Trigonal MgHf2Pt4Zn from first principles

The starting structure is a calculated one from the Alexandria database (agm004790487).

The geometry is from r2SCAN (our DFT code, 500 eV cutoff) under symmetry constraints. Single-point runs followed with the hybrid HISS (our DFT code). Values from PBEsol (our DFT code) and the machine-learned potential PET-OMat-S follow a separate relaxation.

Computing times, on virtual CPUs of a shared AMD EPYC server
Method | k-points | One run
r2SCAN (our DFT code) | 9×9×9 | 82 s on 1 CPU
r2SCAN (VASP) | 9×9×9 | not given
PBEsol (our DFT code) | 9×9×9 | 49 s on 1 CPU
HSE06 (our DFT code) | 9×9×9 | 56 s on 16 CPUs
HISS (our DFT code) | 9×9×9 | 63 s on 16 CPUs
PET-OMat-S | n/a | under 1 s on 1 CPU
One run is the wall time to compute the 8-atom cell from scratch, at fixed geometry with those k-points, plus any analysis of its bands, orbitals and charges, which differs between methods.

HISS tends to make a metal's bands too wide and its moments too large, so a GGA is often nearer to measurement. HISS is a doubly range-separated hybrid on PBE, with exact exchange only at middle range. The density of states is a broadened average over interpolated bands, and can be 20% or more from the value at the Fermi level itself.

Formation energy (eV/atom): r2SCAN gives −0.988, PBEsol gives −0.903, PET-OMat-S gives −0.944
Volume per atom (Å³): r2SCAN gives 16.64, PBEsol gives 16.40, PET-OMat-S gives 16.94
Density of states at E_F (states/eV per atom): r2SCAN gives 0.46, PBEsol gives 0.49, HISS gives 0.38
Highest phonon at Γ (cm⁻¹): PBEsol gives 288, PET-OMat-S gives 280

It has no band gap in r2SCAN, and the states at the Fermi level are mainly Hf d and Pt d. It has none in HSE06 or HISS either.

At 0 K, PBEsol finds a vibration that is very soft or unstable.

The crystal is trigonal, R-3m (No. 166, hexagonal axes), with a = 4.552 Å, c = 22.259 Å. Its sites are Mg 3a (0, 0, 0); Zn 3b (0, 0, 1/2); Hf 6c (0, 0, 0.2484); Pt 6c (0, 0, 0.1243), 6c (0, 0, 0.3751).